Pt3PdSe8 (R-3m)

The starting structure is a calculated one from the Alexandria database (agm006022219).

Structure relaxed by r2SCAN+D3(BJ) in our DFT code. Also run on that structure: optB86b-vdW (VASP). Relaxed separately: rVV10 (our DFT code).

Computing times, on virtual CPUs of a shared AMD EPYC server
Method | k-points | One run
r2SCAN+D3(BJ) (our DFT code) | 5×5×5 | 62 s on 1 CPU
r2SCAN+D3(BJ) (VASP) | 5×5×5 | not given
rVV10 (our DFT code) | 5×5×5 | 54 s on 1 CPU
optB86b-vdW (VASP) | 5×5×5 | not given
r2SCAN+D3(BJ)-ATM (our DFT code) | 5×5×5 | 44 s on 1 CPU
TM (VASP) | 5×5×5 | not given
HSE06+D3(BJ) (our DFT code) | 5×5×5 | 62 s on 8 CPUs
One run is the wall time to compute the 12-atom cell from scratch, at fixed geometry with those k-points, plus any analysis of its bands, orbitals and charges, which differs between methods.

The density of states is a broadened average over interpolated bands, and can be 20% or more from the value at the Fermi level itself.

The crystal is trigonal (R-3m). Its primitive cell in extended XYZ format, in Å:
12
Lattice="6.3876 -3.688 0.0413 6.3876 3.688 0.0413 -4.2952 0 5.6702" pbc="T T T"
Se 2.128 0 1.338
Se 6.352 0 4.415
Se -0.028 0 4.376
Se 8.508 0 1.377
Se 3.169 -1.838 4.394
Se 5.311 1.838 1.358
Se 5.311 -1.838 1.358
Se 3.169 1.838 4.394
Pd 0 0 0
Pt 6.388 0 0.041
Pt 3.194 1.844 0.021
Pt 3.194 -1.844 0.021

Formation energy (eV/atom): r2SCAN+D3(BJ) gives −0.393, rVV10 gives −0.299
Volume per atom (Å³): r2SCAN+D3(BJ) gives 22.37, rVV10 gives 23.21
Bulk modulus (GPa): rVV10 gives 44
Density of states within 0.4 eV of E_F (states/eV per atom): r2SCAN+D3(BJ) gives 0.13, rVV10 gives 0.23, optB86b-vdW gives 0.18
Shear modulus (GPa): rVV10 gives 15
Highest phonon at Γ (cm⁻¹): rVV10 gives 220

It has no band gap in r2SCAN+D3(BJ), and the states at the Fermi level are mainly Se p.

At 0 K, rVV10 finds no imaginary vibration at the zone centre.